Relaxed structures: In5GaPAs5

In In5GaPAs5, every P atom was replaced by N or Sb. Each began in the structure of In5GaPAs5, and the atoms and the lattice relaxed within its symmetry.

In5GaPAs5 (Cm), relaxed in PBEsol (VASP):
{"group": "Cm", "cell": {"a": 15.686, "b": 4.223, "c": 10.076, "beta": 105.7}, "sites": [["As", "2a", 0.0971, 0.5, 0.0708], ["As", "2a", 0.1418, 0.5, 0.6739], ["As", "2a", 0.2652, 0, 0.4059], ["As", "2a", 0.3226, 0, 0.0085], ["As", "2a", 0.4888, 0.5, 0.3622], ["Ga", "2a", 0.0511, 0, 0.6143], ["In", "2a", 0.1101, 0, 0.2277], ["In", "2a", 0.221, 0.5, 0.9407], ["In", "2a", 0.2783, 0.5, 0.5623], ["In", "2a", 0.3905, 0, 0.2785], ["In", "2a", 0.4474, 0, 0.8775], ["P", "2a", 0.4352, 0.5, 0.7289]]}
